Relaxed structures: MgScPt

In MgScPt, one Mg atom in 9 was replaced by Ag, Cd or In. All runs used one cell of 27 atoms, in which the atoms and the lattice relaxed.

Ag substituting for Mg in MgScPt (P31m), 1 in 9, relaxed in r2SCAN:
27
Lattice="7.1001 -0.0082 3.8738 -3.5572 6.1613 3.8738 -3.5429 -6.153 3.8738" pbc="T T T"
Ag -0.917 1.589 1.935
Mg -0.877 -1.544 1.95
Mg 1.775 -0.013 1.95
Sc -2.093 3.625 3.787
Pt -3.505 6.07 3.829
Sc -2.139 -3.672 3.924
Sc 1.459 -2.527 3.907
Pt 0.039 -0.067 3.927
Sc -2.834 0.039 3.853
Sc 4.25 0.016 3.924
Sc 1.383 2.474 3.853
Mg 2.665 -4.616 5.822
Pt -3.512 -1.943 5.771
Mg -0.873 -1.58 5.849
Mg 1.805 -0.034 5.849
Mg -0.907 1.571 5.805
Pt -3.55 2.088 5.798
Pt 3.438 2.07 5.771
Pt -0.033 4.119 5.798
Pt 0.009 -4.132 5.859
Pt 3.574 -2.074 5.859
Sc -2.919 0.033 7.72
Pt -0.022 0.038 7.739
Sc 1.431 2.544 7.72
Sc 1.478 -2.561 7.799
Mg -0.929 -1.545 9.634
Mg 1.802 0.032 9.634

Ag substituting for Mg in MgScPt (P31m), 1 in 9, relaxed in PBEsol:
27
Lattice="7.132 0.0005 3.7736 -3.5657 6.176 3.7738 -3.5664 -6.1762 3.7736" pbc="T T T"
Mg -0.89 -1.572 1.909
Mg 1.807 -0.015 1.909
Ag -0.931 1.612 1.884
Sc -2.834 0.058 3.744
Sc 1.367 2.484 3.744
Sc -2.097 3.632 3.688
Pt -3.514 6.086 3.74
Sc -2.173 -3.696 3.832
Sc 1.462 -2.533 3.815
Pt 0.033 -0.058 3.825
Sc 4.287 0.034 3.832
Pt -3.532 -1.959 5.618
Pt -3.569 2.082 5.65
Pt 3.462 2.079 5.618
Pt -0.019 4.132 5.65
Mg 2.665 -4.617 5.676
Pt 0.005 -4.148 5.707
Pt 3.59 -2.078 5.707
Mg -0.892 -1.605 5.695
Mg 1.836 -0.03 5.695
Mg -0.922 1.597 5.652
Sc -2.922 0.041 7.522
Pt -0.022 0.038 7.531
Sc 1.426 2.551 7.522
Sc 1.487 -2.575 7.591
Mg -0.937 -1.567 9.38
Mg 1.826 0.028 9.38

Ag substituting for Mg in MgScPt (P31m), 1 in 9, relaxed in HSE06:
27
Lattice="7.1147 -0.0054 3.8823 -3.562 6.1695 3.8821 -3.5526 -6.1642 3.8823" pbc="T T T"
Ag -0.918 1.59 1.937
Mg -0.875 -1.547 1.958
Mg 1.777 -0.016 1.958
Sc -2.091 3.622 3.785
Pt -3.504 6.069 3.832
Sc -2.156 -3.685 3.937
Sc 1.465 -2.538 3.924
Pt 0.039 -0.068 3.941
Sc 4.269 0.025 3.937
Sc -2.832 0.057 3.859
Sc 1.367 2.481 3.859
Mg 2.668 -4.621 5.84
Pt -3.512 -1.941 5.774
Mg -0.913 1.581 5.816
Pt -3.561 2.092 5.815
Pt 3.437 2.07 5.774
Pt -0.031 4.13 5.815
Pt 0.005 -4.146 5.879
Pt 3.588 -2.078 5.879
Mg -0.872 -1.589 5.865
Mg 1.812 -0.039 5.865
Sc -2.92 0.042 7.734
Sc 1.423 2.55 7.734
Sc 1.482 -2.567 7.818
Pt -0.025 0.044 7.754
Mg -0.932 -1.552 9.648
Mg 1.81 0.032 9.648

Cd substituting for Mg in MgScPt (P31m), 1 in 9, relaxed in r2SCAN:
27
Lattice="7.097 -0.0108 3.9019 -3.5563 6.1596 3.8988 -3.5392 -6.1516 3.9019" pbc="T T T"
Cd -0.916 1.586 1.95
Mg -0.884 -1.552 1.955
Mg 1.786 -0.011 1.955
Sc -2.104 3.644 3.848
Sc -2.106 -3.655 3.931
Sc 1.459 -2.527 3.921
Pt 0.036 -0.063 3.935
Sc -2.858 0.013 3.894
Sc 4.218 -0.003 3.931
Sc 1.418 2.482 3.894
Pt -3.515 6.089 3.867
Pt -3.506 -1.955 5.823
Mg -0.899 1.557 5.836
Pt -3.544 2.083 5.836
Pt 3.446 2.059 5.823
Pt -0.032 4.11 5.836
Mg 2.665 -4.617 5.873
Pt 0.014 -4.124 5.893
Pt 3.564 -2.074 5.893
Mg -0.87 -1.569 5.881
Mg 1.793 -0.031 5.881
Sc 1.463 -2.535 7.833
Sc -2.901 0.028 7.777
Pt -0.018 0.031 7.801
Sc 1.426 2.526 7.777
Mg -0.918 -1.548 9.72
Mg 1.799 0.021 9.72

Cd substituting for Mg in MgScPt (P31m), 1 in 9, relaxed in PBEsol:
27
Lattice="7.1183 -0.0021 3.8136 -3.5594 6.165 3.8105 -3.5573 -6.1657 3.8136" pbc="T T T"
Mg -0.895 -1.57 1.913
Mg 1.808 -0.01 1.913
Cd -0.922 1.597 1.902
Sc -2.128 -3.668 3.849
Sc 1.46 -2.529 3.839
Pt 0.035 -0.061 3.846
Sc -2.856 0.025 3.8
Sc 4.241 0.009 3.849
Sc 1.407 2.486 3.8
Sc -2.105 3.645 3.753
Pt -3.515 6.089 3.78
Mg 2.661 -4.608 5.749
Pt -3.52 -1.973 5.689
Mg -5.296 0.023 5.681
Mg -0.91 1.576 5.699
Pt -3.556 2.078 5.701
Pt 3.468 2.062 5.689
Pt -0.021 4.118 5.701
Mg 2.628 4.598 5.681
Pt 0.008 -4.132 5.762
Pt 3.574 -2.073 5.762
Mg -0.884 -1.585 5.75
Mg 1.815 -0.027 5.75
Sc -2.903 0.036 7.601
Pt -0.022 0.038 7.623
Sc 1.421 2.532 7.601
Sc 1.467 -2.541 7.659

Cd substituting for Mg in MgScPt (P31m), 1 in 9, relaxed in HSE06:
27
Lattice="7.0962 -0.0076 3.9268 -3.5533 6.1544 3.924 -3.5416 -6.1493 3.9268" pbc="T T T"
Mg -0.884 -1.551 1.967
Mg 1.785 -0.01 1.967
Cd -0.914 1.583 1.96
Sc 1.459 -2.527 3.949
Sc -2.855 0.021 3.917
Sc 1.409 2.483 3.917
Sc -2.099 3.636 3.865
Pt -3.51 6.079 3.89
Sc -2.117 -3.655 3.958
Pt 0.036 -0.062 3.96
Sc 4.224 0.006 3.958
Mg 2.663 -4.613 5.914
Pt 0.014 -4.125 5.935
Pt 3.565 -2.075 5.935
Pt -3.5 -1.954 5.855
Mg -0.866 -1.568 5.918
Mg 1.791 -0.034 5.918
Mg -0.899 1.557 5.872
Pt -3.543 2.082 5.878
Pt 3.442 2.054 5.855
Pt -0.032 4.11 5.878
Sc -2.896 0.033 7.824
Sc 1.419 2.524 7.824
Sc 1.462 -2.532 7.886
Pt -0.019 0.033 7.853
Mg -0.919 -1.549 9.783
Mg 1.801 0.022 9.783

In substituting for Mg in MgScPt (P31m), 1 in 9, relaxed in r2SCAN:
27
Lattice="7.1213 0.0059 3.892 -3.555 6.1575 3.8909 -3.5658 -6.1643 3.892" pbc="T T T"
Mg -0.906 -1.563 1.947
Mg 1.807 0.003 1.947
In -0.919 1.591 1.942
Sc -2.131 -3.652 3.922
Sc 1.452 -2.514 3.911
Pt 0.03 -0.052 3.906
Sc -2.885 0.011 3.889
Sc 4.228 0.02 3.922
Sc 1.433 2.504 3.889
Sc -2.106 3.648 3.852
Pt -3.518 6.093 3.873
Pt -3.514 -1.984 5.817
Mg -5.309 0.014 5.821
Mg -0.897 1.554 5.826
Pt -3.55 2.08 5.83
Pt 3.476 2.051 5.817
Pt -0.027 4.115 5.83
Mg 2.642 4.605 5.821
Mg 2.668 -4.621 5.852
Pt 0.016 -4.124 5.868
Pt 3.564 -2.076 5.868
Mg -0.879 -1.562 5.854
Mg 1.792 -0.02 5.854
Sc 1.459 -2.527 7.801
Sc -2.9 0.02 7.752
Pt -0.007 0.013 7.788
Sc 1.433 2.521 7.752

In substituting for Mg in MgScPt (P31m), 1 in 9, relaxed in PBEsol:
27
Lattice="7.1308 0.0052 3.8123 -3.5606 6.1672 3.8119 -3.5699 -6.1728 3.8123" pbc="T T T"
Mg -0.913 -1.581 1.91
Mg 1.826 0 1.91
In -0.925 1.602 1.899
Sc -2.135 -3.665 3.846
Sc 1.454 -2.518 3.835
Sc -2.882 0.017 3.806
Pt 0.029 -0.05 3.823
Sc 4.241 0.016 3.846
Sc 1.427 2.504 3.806
Sc -2.112 3.657 3.769
Pt -3.523 6.102 3.797
Mg 2.663 -4.613 5.742
Pt 0.012 -4.128 5.748
Pt 3.569 -2.074 5.748
Pt -3.524 -1.993 5.698
Mg -0.889 -1.575 5.735
Mg -5.303 0.014 5.699
Mg 1.809 -0.017 5.735
Mg -0.907 1.571 5.702
Pt -3.558 2.079 5.71
Pt 3.488 2.055 5.698
Pt -0.021 4.121 5.71
Mg 2.64 4.6 5.699
Sc 1.459 -2.526 7.644
Sc -2.899 0.023 7.596
Pt -0.012 0.02 7.629
Sc 1.43 2.522 7.596

In substituting for Mg in MgScPt (P31m), 1 in 9, relaxed in HSE06:
27
Lattice="7.1253 0.0147 3.9148 -3.5485 6.1461 3.912 -3.5753 -6.1633 3.9148" pbc="T T T"
Mg -0.91 -1.561 1.958
Mg 1.807 0.008 1.958
In -0.916 1.586 1.953
Sc -2.151 -3.651 3.949
Sc 1.449 -2.51 3.937
Pt 0.029 -0.05 3.928
Sc -2.883 0.017 3.91
Sc 4.237 0.037 3.949
Sc 1.427 2.505 3.91
Sc -2.098 3.635 3.866
Pt -3.511 6.081 3.896
Pt -3.511 -1.994 5.849
Pt 3.483 2.043 5.849
Mg 2.665 -4.615 5.887
Pt 0.014 -4.125 5.902
Pt 3.566 -2.074 5.902
Mg -0.879 -1.561 5.886
Mg -5.308 0.004 5.856
Mg 1.791 -0.02 5.886
Mg -0.896 1.552 5.859
Pt -3.55 2.076 5.867
Pt -0.023 4.112 5.867
Mg 2.65 4.599 5.856
Sc 1.46 -2.528 7.848
Sc -2.894 0.025 7.79
Pt -0.004 0.008 7.835
Sc 1.426 2.519 7.79
